Relaxed structures: CdSnAsSb

In CdSnAsSb, every Cd atom was replaced by Zn or Hg. Each began in the structure of CdSnAsSb, and the atoms and the lattice relaxed within its symmetry.

HgSnAsSb (I212121), relaxed in PBEsol (doubtful: two programs disagree under PBEsol):
{"group": "I2_12_12_1", "cell": {"a": 6.296, "b": 6.321, "c": 12.522}, "sites": [["As", "4b", 0.25, 0.0024, 0], ["Hg", "4c", 0, 0.25, 0.6139], ["Sb", "4a", 0.2407, 0.5, 0.75], ["Sn", "4c", 0, 0.25, 0.1182]]}

HgSnAsSb (I212121), held on the lattice of CdSnAsSb, relaxed in r2SCAN:
{"group": "I2_12_12_1", "cell": {"a": 6.317, "b": 6.385, "c": 12.525}, "sites": [["As", "4b", 0.25, 0.0057, 0], ["Hg", "4c", 0, 0.25, 0.6145], ["Sb", "4a", 0.2437, 0.5, 0.75], ["Sn", "4c", 0, 0.25, 0.118]]}

HgSnAsSb (I212121), held on the lattice of CdSnAsSb, relaxed in PBEsol:
{"group": "I2_12_12_1", "cell": {"a": 6.268, "b": 6.335, "c": 12.487}, "sites": [["As", "4b", 0.25, 0.0028, 0], ["Hg", "4c", 0, 0.25, 0.6135], ["Sb", "4a", 0.2401, 0.5, 0.75], ["Sn", "4c", 0, 0.25, 0.1184]]}
